Relaxed structures: ZrPtS4

A uniaxial stress strained ZrPtS4 along [001]. Positive strain is tensile. Indices refer to the conventional cell of the ordered crystal (P2/m). On the hexagonal axes of the simpler crystal in which Zr and Pt aren't told apart, [001] is of the type <10-10>. The atoms and the rest of the lattice relaxed, so that the only stress is the imposed one.

ZrPtS4 (P2/m), +1% uniaxial strain along [001], relaxed in PBE+D3(BJ):
{"group": "P2/m", "cell": {"a": 5.605, "b": 3.607, "c": 5.891, "beta": 92.64}, "sites": [["Pt", "1a", 0, 0, 0], ["S", "2m", 0.2683, 0, 0.6837], ["S", "2n", 0.2497, 0.5, 0.1485], ["Zr", "1f", 0, 0.5, 0.5]]}

ZrPtS4 (P2/m), +2% uniaxial strain along [001], relaxed in PBE+D3(BJ):
{"group": "P2/m", "cell": {"a": 5.586, "b": 3.602, "c": 5.949, "beta": 92.33}, "sites": [["Pt", "1a", 0, 0, 0], ["S", "2m", 0.2676, 0, 0.6839], ["S", "2n", 0.249, 0.5, 0.1485], ["Zr", "1f", 0, 0.5, 0.5]]}

ZrPtS4 (P2/m), +3% uniaxial strain along [001], relaxed in PBE+D3(BJ):
{"group": "P2/m", "cell": {"a": 5.564, "b": 3.598, "c": 6.007, "beta": 92.05}, "sites": [["Pt", "1a", 0, 0, 0], ["S", "2m", 0.2668, 0, 0.6843], ["S", "2n", 0.2484, 0.5, 0.1487], ["Zr", "1f", 0, 0.5, 0.5]]}

ZrPtS4 (P2/m), +3% uniaxial strain along [001], other dimensions held, relaxed in PBE+D3(BJ):
{"group": "P2/m", "cell": {"a": 5.626, "b": 3.611, "c": 6.007, "beta": 93.0}, "sites": [["Pt", "1a", 0, 0, 0], ["S", "2m", 0.2635, 0, 0.6881], ["S", "2n", 0.246, 0.5, 0.1516], ["Zr", "1f", 0, 0.5, 0.5]]}
